MgHgNF (P3m1)

MgHgNF was built from MgZnNF (P3m1; itself made from ZnO by substitution) by replacing Zn by Hg.

We optimised the atoms and lattice with plane-wave PBEsol in VASP, keeping the symmetry. For comparison we relaxed it with the machine-learned potential SevenNet-0.

Computing times, on virtual CPUs of a shared server
Method | k-points | One run
PBEsol (VASP) | 12×12×7 | not given
r2SCAN (Quantum ESPRESSO) | 12×12×7 | 2.6 min on 6 CPUs
SevenNet-0 | n/a | under 1 s on 1 CPU
One run is the wall time to compute the 4-atom cell from scratch, at fixed geometry with those k-points, plus any analysis of its bands, orbitals and charges, which differs between methods.

A machine-learned potential finds that this structure, once disturbed, distorts and gains at least 61 meV per atom.

The crystal is trigonal (P3m1). Its primitive cell in extended XYZ format, in Å:
4
Lattice="3.4915 0 0 -1.7457 3.0237 0 0 0 6.0139" pbc="T T T"
N 1.746 1.008 2.435
F 0 0 4.864
Mg 0 0 2.899
Hg 1.746 1.008 0.39

Mg has 1 F at 1.97 and 3 N at 2.07 Å.

At 0 K, PBEsol finds it unstable, with imaginary vibration at the zone centre (down to 50i cm⁻¹), though local-orbital PBE in the program SIESTA finds no imaginary vibration at the zone centre.

Formation energy (eV/atom): PBEsol gives −0.790, SevenNet-0 gives −0.720
Volume per atom (Å³): PBEsol gives 15.87, SevenNet-0 gives 15.89
Highest TO phonon at Γ (cm⁻¹): PBEsol gives 578, SevenNet-0 gives 545

It has no band gap in PBEsol.